Relaxed structures: TiIr2Al

In TiIr2Al, every Ir atom was replaced by Fe, Ni or Cu. Each began in the structure of TiIr2Al, and the atoms and the lattice relaxed within its symmetry.

TiIr2Al (Fm-3m), unstable to distortion according to a learned potential, relaxed in PBEsol (Quantum ESPRESSO):
{"group": "Fm-3m", "cell": {"a": 6.088}, "sites": [["Al", "4b", 0, 0, 0.5], ["Ir", "8c", 0.25, 0.25, 0.25], ["Ti", "4a", 0, 0, 0]]}

TiIr2Al (Fm-3m), unstable to distortion according to a learned potential, relaxed in LDA (our DFT code):
{"group": "Fm-3m", "cell": {"a": 6.045}, "sites": [["Al", "4b", 0, 0, 0.5], ["Ir", "8c", 0.25, 0.25, 0.25], ["Ti", "4a", 0, 0, 0]]}

TiIr2Al (Fm-3m), unstable to distortion according to a learned potential, relaxed in GAM (VASP):
{"group": "Fm-3m", "cell": {"a": 6.123}, "sites": [["Al", "4b", 0, 0, 0.5], ["Ir", "8c", 0.25, 0.25, 0.25], ["Ti", "4a", 0, 0, 0]]}

TiFe2Al (Fm-3m), spin-polarized, relaxed in LDA (our DFT code):
{"group": "Fm-3m", "cell": {"a": 5.697}, "sites": [["Al", "4b", 0, 0, 0.5], ["Fe", "8c", 0.25, 0.25, 0.25], ["Ti", "4a", 0, 0, 0]]}

TiFe2Al (Fm-3m), spin-polarized, relaxed in GAM (VASP) (doubtful):
{"group": "Fm-3m", "cell": {"a": 6.007}, "sites": [["Al", "4b", 0, 0, 0.5], ["Fe", "8c", 0.25, 0.25, 0.25], ["Ti", "4a", 0, 0, 0]]}

TiNi2Al (Fm-3m), relaxed in PBEsol (Quantum ESPRESSO):
{"group": "Fm-3m", "cell": {"a": 5.827}, "sites": [["Al", "4b", 0, 0, 0.5], ["Ni", "8c", 0.25, 0.25, 0.25], ["Ti", "4a", 0, 0, 0]]}

TiNi2Al (Fm-3m), relaxed in GAM (VASP):
{"group": "Fm-3m", "cell": {"a": 5.898}, "sites": [["Al", "4b", 0, 0, 0.5], ["Ni", "8c", 0.25, 0.25, 0.25], ["Ti", "4a", 0, 0, 0]]}

TiNi2Al (Fm-3m), relaxed in HSE06 (our DFT code):
{"group": "Fm-3m", "cell": {"a": 5.844}, "sites": [["Al", "4b", 0, 0, 0.5], ["Ni", "8c", 0.25, 0.25, 0.25], ["Ti", "4a", 0, 0, 0]]}

TiCu2Al (Fm-3m), relaxed in PBEsol (Quantum ESPRESSO):
{"group": "Fm-3m", "cell": {"a": 5.953}, "sites": [["Al", "4b", 0, 0, 0.5], ["Cu", "8c", 0.25, 0.25, 0.25], ["Ti", "4a", 0, 0, 0]]}

TiCu2Al (Fm-3m), relaxed in LDA (our DFT code):
{"group": "Fm-3m", "cell": {"a": 5.892}, "sites": [["Al", "4b", 0, 0, 0.5], ["Cu", "8c", 0.25, 0.25, 0.25], ["Ti", "4a", 0, 0, 0]]}

TiCu2Al (Fm-3m), relaxed in GAM (VASP):
{"group": "Fm-3m", "cell": {"a": 6.062}, "sites": [["Al", "4b", 0, 0, 0.5], ["Cu", "8c", 0.25, 0.25, 0.25], ["Ti", "4a", 0, 0, 0]]}

TiCu2Al (Fm-3m), relaxed in HSE06 (our DFT code):
{"group": "Fm-3m", "cell": {"a": 6.006}, "sites": [["Al", "4b", 0, 0, 0.5], ["Cu", "8c", 0.25, 0.25, 0.25], ["Ti", "4a", 0, 0, 0]]}

TiCu2Al (Fm-3m), held on the lattice of TiIr2Al, relaxed in PBEsol (Quantum ESPRESSO):
{"group": "Fm-3m", "cell": {"a": 6.088}, "sites": [["Al", "4b", 0, 0, 0.5], ["Cu", "8c", 0.25, 0.25, 0.25], ["Ti", "4a", 0, 0, 0]]}

TiCu2Al (Fm-3m), held on the lattice of TiIr2Al, relaxed in LDA (our DFT code):
{"group": "Fm-3m", "cell": {"a": 6.046}, "sites": [["Al", "4b", 0, 0, 0.5], ["Cu", "8c", 0.25, 0.25, 0.25], ["Ti", "4a", 0, 0, 0]]}

TiCu2Al (Fm-3m), held on the lattice of TiIr2Al, relaxed in GAM (VASP):
{"group": "Fm-3m", "cell": {"a": 6.123}, "sites": [["Al", "4b", 0, 0, 0.5], ["Cu", "8c", 0.25, 0.25, 0.25], ["Ti", "4a", 0, 0, 0]]}

TiCu2Al (Fm-3m), held on the lattice of TiIr2Al, relaxed in HSE06 (our DFT code):
{"group": "Fm-3m", "cell": {"a": 6.097}, "sites": [["Al", "4b", 0, 0, 0.5], ["Cu", "8c", 0.25, 0.25, 0.25], ["Ti", "4a", 0, 0, 0]]}
